GePtS3Se (C2/m)

GePtS3Se was modelled from SnPtS3Se (C2/m; itself made from SnS2 by substitution) by replacing Sn by Ge.

r2SCAN: meta-GGA DFT (our DFT code), gave the structure
HSE06: hybrid DFT (VASP), at the r2SCAN geometry

Computing times, on virtual CPUs of a shared AMD EPYC server
Method | k-points | One run
r2SCAN (our DFT code) | 4×4×4 | 49 s on 1 CPU
TASK (VASP) | 4×4×4 | not given
HSE06 (VASP) | 3×3×3 | not given
One run is the wall time to compute the 12-atom cell from scratch, at fixed geometry with those k-points, plus any analysis of its bands, orbitals and charges, which differs between methods. Semilocal runs correct the energies, forces and stresses of HSE06 (VASP) for a coarse k-mesh, and a single run's time leaves them out.

Spin-orbit coupling is left out of the properties listed below, though the crystal holds Pt. The formation energy's elemental references include the S8 molecule. For the thermal conductivity, force constants were fitted to randomly displaced supercells, with k-meshes of their own, for the phonons' Boltzmann equation with three-phonon, four-phonon and isotope scattering. The crystal is perfect, ordered and at its 0 K volume, and conduction and scattering by electrons are left out. With r2SCAN or PBEsol, half of about 90 measured crystals came within a fifth and nine in ten within a factor of 2, not counting the softest and most anharmonic, for which no value is given. A random alloy can conduct several times less than an ordered one, and tens of times less if its masses differ widely. A learned potential lacks long-range dipole forces, and is typically 10 to 25% from DFT. The HSE06 k-mesh is coarse, which can put its gap about 0.05 eV off.

data_GePtS3Se
_symmetry_space_group_name_H-M 'C2/m'
_symmetry_Int_Tables_number 12
_cell_length_a 11.952
_cell_length_b 7.241
_cell_length_c 6.912
_cell_angle_alpha 90
_cell_angle_beta 123.64
_cell_angle_gamma 90
loop_
_atom_site_label
_atom_site_fract_x
_atom_site_fract_y
_atom_site_fract_z
S1 0.2403 0 0.7146
S2 0.0109 0.2349 0.2607
Se1 0.2527 0 0.2503
Ge1 0 0 0
Ge2 0 0 0.5
Pt1 0.25 0.25 0.5

At 0 K, r2SCAN finds no imaginary vibration at the zone centre.

Property | r2SCAN | HSE06
Band gap (eV) | 0.82 | 1.26
Formation energy (eV/atom) | −0.424 | n/a
Volume per atom (Å³) | 20.75 | n/a
Mean lattice thermal conductivity at 300 K (W/(m K)) | 12.5 | n/a

In r2SCAN the gap is indirect; the valence edge is mainly S p and Se p. PBEsol in our DFT code disagrees on the band gap, giving 0.50 eV.